Relaxed structures: Ti4Sb3

In Ti4Sb3, one Sb atom in 12 was replaced by Ga, Cd or Sn. All runs used one cell of 28 atoms, in which the atoms and the lattice relaxed.

Ti4Sb3 (I-43d), relaxed in PBEsol (VASP):
{"group": "I-43d", "cell": {"a": 8.106}, "sites": [["Sb", "12b", 0, 0.25, 0.875], ["Ti", "16c", 0.0808, 0.4192, 0.5808]]}

Ga substituting for Sb in Ti4Sb3 (I-43d), 1 in 12, relaxed in PBEsol (VASP):
{"group": "P-4", "cell": {"a": 8.061, "c": 8.087}, "sites": [["Ga", "1a", 0, 0, 0], ["Sb", "1d", 0.5, 0.5, 0.5], ["Sb", "2g", 0, 0.5, 0.7532], ["Sb", "4h", 0.1247, 0.2482, 0.3773], ["Sb", "4h", 0.2457, 0.6219, 0.1241], ["Ti", "4h", 0.079, 0.1683, 0.7121], ["Ti", "4h", 0.0813, 0.3166, 0.0445], ["Ti", "4h", 0.1684, 0.5793, 0.4565], ["Ti", "4h", 0.3302, 0.5788, 0.7944]]}

Cd substituting for Sb in Ti4Sb3 (I-43d), 1 in 12, relaxed in PBEsol (VASP):
{"group": "P-4", "cell": {"a": 8.097, "c": 8.104}, "sites": [["Cd", "1a", 0, 0, 0], ["Sb", "1d", 0.5, 0.5, 0.5], ["Sb", "2g", 0, 0.5, 0.7494], ["Sb", "4h", 0.1258, 0.2494, 0.369], ["Sb", "4h", 0.247, 0.6292, 0.1242], ["Ti", "4h", 0.0822, 0.1715, 0.6953], ["Ti", "4h", 0.0828, 0.3351, 0.0419], ["Ti", "4h", 0.1696, 0.5799, 0.4555], ["Ti", "4h", 0.3339, 0.5792, 0.7957]]}

Sn substituting for Sb in Ti4Sb3 (I-43d), 1 in 12, relaxed in PBEsol (VASP):
{"group": "P-4", "cell": {"a": 8.106, "c": 8.106}, "sites": [["Sb", "1d", 0.5, 0.5, 0.5], ["Sb", "2g", 0, 0.5, 0.7502], ["Sb", "4h", 0.1254, 0.25, 0.3734], ["Sb", "4h", 0.249, 0.6258, 0.1248], ["Sn", "1a", 0, 0, 0], ["Ti", "4h", 0.0809, 0.1699, 0.7026], ["Ti", "4h", 0.0817, 0.3314, 0.0439], ["Ti", "4h", 0.1692, 0.5803, 0.4557], ["Ti", "4h", 0.3318, 0.58, 0.7946]]}
